Relaxed structures: SnGe7Si4

One point defect at a time was put into SnGe7Si4: Ge-on-Si antisite (site 1 of 4); Si vacancy (site 4 of 4); Ge vacancy (site 2 of 7). The perfect cell has 36 atoms. Its lattice was held, and the atoms relaxed.

SnGe7Si4 (P3m1), relaxed in PBEsol (GPAW):
{"group": "P3m1", "cell": {"a": 4.006, "c": 19.675}, "sites": [["Ge", "1a", 0, 0, 0.1287], ["Ge", "1a", 0, 0, 0.4986], ["Ge", "1b", "1/3", "2/3", 0.1706], ["Ge", "1b", "1/3", "2/3", 0.2958], ["Ge", "1b", "1/3", "2/3", 0.779], ["Ge", "1c", "2/3", "1/3", 0.4567], ["Ge", "1c", "2/3", "1/3", 0.9675], ["Si", "1a", 0, 0, 0.0066], ["Si", "1a", 0, 0, 0.6211], ["Si", "1b", "1/3", "2/3", 0.6573], ["Si", "1c", "2/3", "1/3", 0.3346], ["Sn", "1c", "2/3", "1/3", 0.8336]]}

A neutral Ge-on-Si antisite (site 1 of 4) in SnGe7Si4 (P3m1), 36-atom cell, relaxed in PBEsol (GPAW):
{"group": "P31m", "cell": {"a": 6.938, "c": 19.675}, "sites": [["Ge", "1a", 0, 0, 0.0066], ["Ge", "1a", 0, 0, 0.1309], ["Ge", "1a", 0, 0, 0.4986], ["Ge", "2b", "1/3", "2/3", 0.1287], ["Ge", "2b", "1/3", "2/3", 0.4987], ["Ge", "3c", 0, 0.3333, 0.4569], ["Ge", "3c", 0, 0.3387, 0.9666], ["Ge", "3c", 0, 0.6658, 0.1712], ["Ge", "3c", 0, 0.6662, 0.2963], ["Ge", "3c", 0, 0.6673, 0.7786], ["Si", "1a", 0, 0, 0.6208], ["Si", "2b", "1/3", "2/3", 0.0065], ["Si", "2b", "1/3", "2/3", 0.621], ["Si", "3c", 0, 0.3331, 0.3349], ["Si", "3c", 0, 0.667, 0.657], ["Sn", "3c", 0, 0.3342, 0.8329]]}

A neutral Si vacancy (site 4 of 4) in SnGe7Si4 (P3m1), 36-atom cell, relaxed in PBEsol (GPAW):
{"group": "P31m", "cell": {"a": 6.938, "c": 19.675}, "sites": [["Ge", "1a", 0, 0, 0.4147], ["Ge", "1a", 0, 0, 0.9704], ["Ge", "2b", "1/3", "2/3", 0.4564], ["Ge", "2b", "1/3", "2/3", 0.97], ["Ge", "3c", 0, 0.3066, 0.3083], ["Ge", "3c", 0, 0.3274, 0.1804], ["Ge", "3c", 0, 0.3352, 0.7764], ["Ge", "3c", 0, 0.6649, 0.1354], ["Ge", "3c", 0, 0.6869, 0.4897], ["Si", "2b", "1/3", "2/3", 0.3354], ["Si", "3c", 0, 0.336, 0.6526], ["Si", "3c", 0, 0.6653, 0.011], ["Si", "3c", 0, 0.6732, 0.6146], ["Sn", "1a", 0, 0, 0.8331], ["Sn", "2b", "1/3", "2/3", 0.834]]}

A neutral Ge vacancy (site 2 of 7) in SnGe7Si4 (P3m1), 36-atom cell, spin-polarized, relaxed in PBEsol (GPAW):
{"group": "P31m", "cell": {"a": 6.938, "c": 19.675}, "sites": [["Ge", "1a", 0, 0, 0.1684], ["Ge", "1a", 0, 0, 0.2952], ["Ge", "2b", "1/3", "2/3", 0.1696], ["Ge", "2b", "1/3", "2/3", 0.2958], ["Ge", "2b", "1/3", "2/3", 0.7832], ["Ge", "3c", 0, 0.3313, 0.5027], ["Ge", "3c", 0, 0.3349, 0.1257], ["Ge", "3c", 0, 0.6662, 0.4591], ["Ge", "3c", 0, 0.6686, 0.962], ["Si", "1a", 0, 0, 0.6714], ["Si", "2b", "1/3", "2/3", 0.6602], ["Si", "3c", 0, 0.327, 0.6266], ["Si", "3c", 0, 0.333, 0.0022], ["Si", "3c", 0, 0.6668, 0.3358], ["Sn", "3c", 0, 0.7362, 0.8252]]}
